Relaxed structures: In3AsSb2

Biaxial strain was applied to In3AsSb2 in the (001) plane. Positive strain is tensile. The atoms and the rest of the lattice relaxed, so that the only stress is the imposed one.

In3AsSb2 (I4/mmm), unstable to distortion according to a learned potential, relaxed in PBE (Quantum ESPRESSO):
{"group": "I4/mmm", "cell": {"a": 4.258, "c": 18.075}, "sites": [["As", "2b", 0, 0, 0.5], ["In", "2a", 0, 0, 0], ["In", "4e", 0, 0, 0.3431], ["Sb", "4e", 0, 0, 0.1687]]}

In3AsSb2 (I4/mmm), -1.5% biaxial strain in the (001) plane, relaxed in PBE (Quantum ESPRESSO):
{"group": "I4/mmm", "cell": {"a": 4.194, "c": 18.207}, "sites": [["As", "2b", 0, 0, 0.5], ["In", "2a", 0, 0, 0], ["In", "4e", 0, 0, 0.3443], ["Sb", "4e", 0, 0, 0.1695]]}

In3AsSb2 (I4/mmm), -3% biaxial strain in the (001) plane, relaxed in PBE (Quantum ESPRESSO):
{"group": "I4/mmm", "cell": {"a": 4.13, "c": 18.399}, "sites": [["As", "2b", 0, 0, 0.5], ["In", "2a", 0, 0, 0], ["In", "4e", 0, 0, 0.3463], ["Sb", "4e", 0, 0, 0.1711]]}

In3AsSb2 (I4/mmm), -4.5% biaxial strain in the (001) plane, relaxed in PBE (Quantum ESPRESSO):
{"group": "I4/mmm", "cell": {"a": 4.066, "c": 19.142}, "sites": [["As", "2b", 0, 0, 0.5], ["In", "2a", 0, 0, 0], ["In", "4e", 0, 0, 0.3539], ["Sb", "4e", 0, 0, 0.1787]]}

In3AsSb2 (I4/mmm), -4.5% biaxial strain in the (001) plane, other dimensions held, relaxed in PBE (Quantum ESPRESSO):
{"group": "I4/mmm", "cell": {"a": 4.066, "c": 18.075}, "sites": [["As", "2b", 0, 0, 0.5], ["In", "2a", 0, 0, 0], ["In", "4e", 0, 0, 0.346], ["Sb", "4e", 0, 0, 0.1717]]}
